Relaxed structures: B

In pure B, every B atom was replaced by Al or Ga. Each began in the structure of B, and the atoms and the lattice relaxed within its symmetry.

Ga (R-3m), relaxed in PBEsol (VASP):
{"group": "R-3m", "cell": {"a": 6.97, "c": 18.447}, "sites": [["Ga", "18h", 0.0779, 0.5389, 0.3062], ["Ga", "18h", 0.0835, 0.5417, 0.5594]]}
